Computed properties of HfTa2WC3 (R3m)

This crystal was modelled from TiTa2VC3 (R3m; itself made from Ta4C3 by substitution) by replacing Ti by Hf, then replacing V by W.

How was it computed?
Structure relaxed by r2SCAN in the program VASP. Relaxed separately: PBEsol (VASP) and the machine-learned potential PET-OMat-S.

Computing times, on virtual CPUs of a shared Intel Xeon server
Method | k-points | One run
r2SCAN (VASP) | 12×12×12 | 2.3 min on 6 CPUs
PBEsol (VASP) | 12×12×12 | 2.3 min on 2 CPUs
MS0 (VASP) | 12×12×12 | 4.5 min on 2 CPUs
PET-OMat-S | n/a | under 1 s on 1 CPU
One run is the wall time to compute the 7-atom cell from scratch, at fixed geometry with those k-points, plus any analysis of its bands, orbitals and charges, which differs between methods.

The formation energy's elemental references include diamond-cubic C. The density of states is a broadened average over interpolated bands, and can be 20% or more from the value at the Fermi level itself.

What does the calculation predict?
Property | r2SCAN | PBEsol | PET-OMat-S
Formation energy (eV/atom) | −0.624 | −0.582 | −0.569
Volume per atom (Å³) | 12.40 | 12.21 | 12.52
Bulk modulus (GPa) | n/a | n/a | 261
Density of states at E_F (states/eV per atom) | 0.27 | 0.34 | n/a

It has no band gap in r2SCAN, and the states at the Fermi level are mainly W d and Ta d.

What is known of its stability?
At 0 K, PET-OMat-S finds no imaginary vibration in a supercell of 28 atoms.

Where are the atoms?
The crystal is trigonal, R3m (No. 160, hexagonal axes), with a = 3.130 Å, c = 30.707 Å. Its sites are C 3a (0, 0, 0.5032), 3a (0, 0, 0.9972), 3a (0, 0, 0.0858); Hf 3a (0, 0, 0.6231); W 3a (0, 0, 0.2072); Ta 3a (0, 0, 0.3738), 3a (0, 0, 0.7947).